Relaxed structures: HfSiC2

Hydrostatic pressure was applied to HfSiC2. The atoms and the lattice relaxed at each pressure.

HfSiC2 (P63mc), relaxed in r2SCAN (VASP):
{"group": "P6_3mc", "cell": {"a": 3.36, "c": 10.728}, "sites": [["C", "2a", 0, 0, 0.485], ["C", "2b", "1/3", "2/3", 0.2628], ["Hf", "2a", 0, 0, 0.1931], ["Si", "2b", "1/3", "2/3", 0.435]]}

HfSiC2 (P63mc), relaxed in WC (Quantum ESPRESSO):
{"group": "P6_3mc", "cell": {"a": 3.349, "c": 10.751}, "sites": [["C", "2a", 0, 0, 0.4848], ["C", "2b", "1/3", "2/3", 0.263], ["Hf", "2a", 0, 0, 0.1923], ["Si", "2b", "1/3", "2/3", 0.4359]]}

HfSiC2 (P63mc), at 2.5 GPa, relaxed in r2SCAN (VASP):
{"group": "P6_3mc", "cell": {"a": 3.344, "c": 10.679}, "sites": [["C", "2a", 0, 0, 0.4848], ["C", "2b", "1/3", "2/3", 0.263], ["Hf", "2a", 0, 0, 0.1929], ["Si", "2b", "1/3", "2/3", 0.4353]]}

HfSiC2 (P63mc), at 2.5 GPa, relaxed in WC (Quantum ESPRESSO):
{"group": "P6_3mc", "cell": {"a": 3.333, "c": 10.702}, "sites": [["C", "2a", 0, 0, 0.4846], ["C", "2b", "1/3", "2/3", 0.2632], ["Hf", "2a", 0, 0, 0.1921], ["Si", "2b", "1/3", "2/3", 0.4362]]}

HfSiC2 (P63mc), at 5 GPa, relaxed in r2SCAN (VASP):
{"group": "P6_3mc", "cell": {"a": 3.329, "c": 10.635}, "sites": [["C", "2a", 0, 0, 0.4846], ["C", "2b", "1/3", "2/3", 0.2631], ["Hf", "2a", 0, 0, 0.1927], ["Si", "2b", "1/3", "2/3", 0.4356]]}

HfSiC2 (P63mc), at 5 GPa, relaxed in WC (Quantum ESPRESSO):
{"group": "P6_3mc", "cell": {"a": 3.318, "c": 10.654}, "sites": [["C", "2a", 0, 0, 0.4843], ["C", "2b", "1/3", "2/3", 0.2634], ["Hf", "2a", 0, 0, 0.1919], ["Si", "2b", "1/3", "2/3", 0.4364]]}

HfSiC2 (P63mc), at 7.5 GPa, relaxed in r2SCAN (VASP):
{"group": "P6_3mc", "cell": {"a": 3.315, "c": 10.591}, "sites": [["C", "2a", 0, 0, 0.4843], ["C", "2b", "1/3", "2/3", 0.2633], ["Hf", "2a", 0, 0, 0.1925], ["Si", "2b", "1/3", "2/3", 0.4358]]}

HfSiC2 (P63mc), at 7.5 GPa, relaxed in WC (Quantum ESPRESSO):
{"group": "P6_3mc", "cell": {"a": 3.304, "c": 10.609}, "sites": [["C", "2a", 0, 0, 0.4841], ["C", "2b", "1/3", "2/3", 0.2635], ["Hf", "2a", 0, 0, 0.1917], ["Si", "2b", "1/3", "2/3", 0.4367]]}

HfSiC2 (P63mc), at 10 GPa, relaxed in r2SCAN (VASP):
{"group": "P6_3mc", "cell": {"a": 3.302, "c": 10.55}, "sites": [["C", "2a", 0, 0, 0.4841], ["C", "2b", "1/3", "2/3", 0.2634], ["Hf", "2a", 0, 0, 0.1924], ["Si", "2b", "1/3", "2/3", 0.4361]]}

HfSiC2 (P63mc), at 10 GPa, relaxed in WC (Quantum ESPRESSO):
{"group": "P6_3mc", "cell": {"a": 3.29, "c": 10.565}, "sites": [["C", "2a", 0, 0, 0.4839], ["C", "2b", "1/3", "2/3", 0.2636], ["Hf", "2a", 0, 0, 0.1915], ["Si", "2b", "1/3", "2/3", 0.437]]}
